Relaxed structures: SiC

In SiC, every Si atom was replaced by Ge or Sn. Each began in the structure of SiC, and the atoms and the lattice relaxed within its symmetry.

SnC (P63mc), relaxed in PBEsol+D3(BJ) (GPAW):
{"group": "P6_3mc", "cell": {"a": 3.529, "c": 11.539}, "sites": [["C", "2a", 0, 0, 0.4996], ["C", "2b", "1/3", "2/3", 0.75], ["Sn", "2a", 0, 0, 0.3122], ["Sn", "2b", "1/3", "2/3", 0.5622]]}

GeC (P63mc), held on the lattice of SiC, relaxed in PBEsol+D3(BJ) (GPAW):
{"group": "P6_3mc", "cell": {"a": 3.068, "c": 10.041}, "sites": [["C", "2a", 0, 0, 0.4994], ["C", "2b", "1/3", "2/3", 0.75], ["Ge", "2a", 0, 0, 0.3124], ["Ge", "2b", "1/3", "2/3", 0.5622]]}
